Magnetic moments of Mn2BO3F (Pnma)

The starting structure is that of Mg2BO3F (Pnma), with Mg replaced by Mn.

Method
VASP relaxed the atoms and the lattice in PBE+U, with PBE PAW potentials (B, O, F, Mn_pv), a 520 eV cutoff, Gaussian smearing of 0.05 eV, U = 3.9 eV on Mn d and 2×7×2 k-points along the computed cell's own vectors. r2SCAN was run once at that geometry, with no U, from the same starting spins. The spins are collinear and spin–orbit coupling is left out, so no moment has an orbital part. An atom's moment is the part within a sphere round it, so the atoms' moments needn't add up to the cell's. In a test, such moments on V to Ni lay typically 0.2 to 0.4 μB from measured ordered moments. In a test, a search of spin orders like the one below ended with antiparallel spins for three in four known antiferromagnets, and with parallel ones for seven in eight ferromagnets.

Computing times, on virtual CPUs of a shared Intel Xeon server
Method | k-points | Work | Runs | Total CPU time
PBE+U (VASP) | 2×7×2 | 1 cell of 28 atoms, relaxed | 6 | 5.1 h
r2SCAN (VASP) | 2×7×2 | 1 cell of 28 atoms, fixed geometry | 1 | 86 min
A total includes any relaxation, mostly from another method's geometry, and further runs for band edges, spin states, other properties or references, whose cells and meshes can differ.

The PBE+U formation energy is against the pure elements, each relaxed by the same method but with no U on Mn. It includes the fitted corrections of Wang et al. (2021) that the Materials Project uses: −0.687 eV for each O, −0.462 eV for each F and −1.668 eV for each Mn. In a test on known compounds, such values lay typically 0.05 eV per atom from measured enthalpies, and over 0.18 in one case of ten. It doesn't show whether the crystal is stable against other compounds.

Structure
The crystal is orthorhombic (Pnma). Its 28-atom cell in fractional coordinates:
a, b, c = 9.832, 3.336, 9.773 Å; α, β, γ = 90°, 90°, 90°
B 0.8229 0.75 0.368
B 0.3229 0.75 0.132
B 0.6771 0.25 0.868
B 0.1771 0.25 0.632
O 0.2614 0.25 0.7474
O 0.7614 0.25 0.7526
O 0.7386 0.75 0.2526
O 0.4619 0.75 0.1472
O 0.0381 0.25 0.6472
O 0.2386 0.75 0.2474
O 0.9619 0.75 0.3528
O 0.5381 0.25 0.8528
O 0.2347 0.25 0.5005
O 0.7653 0.75 0.4995
O 0.7347 0.25 0.9995
O 0.2653 0.75 0.0005
F 0.5055 0.25 0.3907
F 0.0055 0.25 0.1093
F 0.9945 0.75 0.8907
F 0.4945 0.75 0.6093
Mn 0.5941 0.25 0.1783
Mn 0.9059 0.75 0.6783
Mn 0.0941 0.25 0.3217
Mn 0.4059 0.75 0.8217
Mn 0.36 0.75 0.4288
Mn 0.64 0.25 0.5712
Mn 0.86 0.75 0.0712
Mn 0.14 0.25 0.9288

Spin moments in μB, in the same order of atoms:
PBE+U: 0.01 0.01 0.01 0.01 0.01 0.01 0.01 0.03 0.03 0.01 0.03 0.03 −0.02 −0.02 −0.02 −0.02 −0.03 −0.03 −0.03 −0.03 4.65 4.65 4.65 4.65 −4.65 −4.65 −4.65 −4.65
r2SCAN: 0.01 0.01 0.01 0.01 0.01 0.01 0.01 0.05 0.05 0.01 0.05 0.05 −0.03 −0.03 −0.03 −0.03 −0.04 −0.04 −0.04 −0.04 4.58 4.58 4.58 4.58 −4.59 −4.59 −4.59 −4.59

Results
Net spin moment of the 28-atom cell: PBE+U gives 0.00 μB, r2SCAN gives 0.00 μB
Formation energy: PBE+U gives −2.565 eV/atom
Volume: PBE+U gives 11.45 Å³ per atom

In PBE+U the state given has antiparallel spins that cancel, and a gap at the computed k-points. Its spins started with sizes of 5 μB on Mn. The crystal was first relaxed from a start with parallel spins, and two other patterns of signs were then tried at that geometry. The lower lay 9 meV per atom of Mn below the first state, so it was relaxed in its turn and is the one given. The first had parallel spins, with a net moment of 40.00 μB for this cell. So small a difference leaves the true order open. The relaxation kept the symmetry of the atoms and their starting spins. Any distortions of under 0.02 Å were then averaged out.